Relaxed structures: ZrTi3N4

One point defect at a time was put into ZrTi3N4: Zr vacancy; Ti vacancy. The perfect cell has 32 atoms. Its lattice was held, and the atoms relaxed.

A neutral Zr vacancy in ZrTi3N4 (Pm-3m), 32-atom cell, relaxed in PBEsol (GPAW):
{"group": "Im-3m", "cell": {"a": 8.629}, "sites": [["N", "8c", 0.25, 0.25, 0.25], ["N", "12d", 0, 0.25, 0.5], ["N", "12e", 0, 0, 0.247], ["Ti", "24h", 0, 0.2411, 0.2411], ["Zr", "6b", 0, 0, 0.5]]}

A neutral Ti vacancy in ZrTi3N4 (Pm-3m), 32-atom cell, relaxed in PBEsol (GPAW):
{"group": "I4/mmm", "cell": {"a": 8.629, "c": 8.629}, "sites": [["N", "4d", 0, 0.5, 0.25], ["N", "4e", 0, 0, 0.2443], ["N", "8f", 0.25, 0.25, 0.25], ["N", "8i", 0, 0.2505, 0], ["N", "8j", 0, 0.2611, 0.5], ["Ti", "2a", 0, 0, 0], ["Ti", "4c", 0, 0.5, 0], ["Ti", "16n", 0, 0.2438, 0.2512], ["Zr", "8h", 0.246, 0.246, 0.5]]}
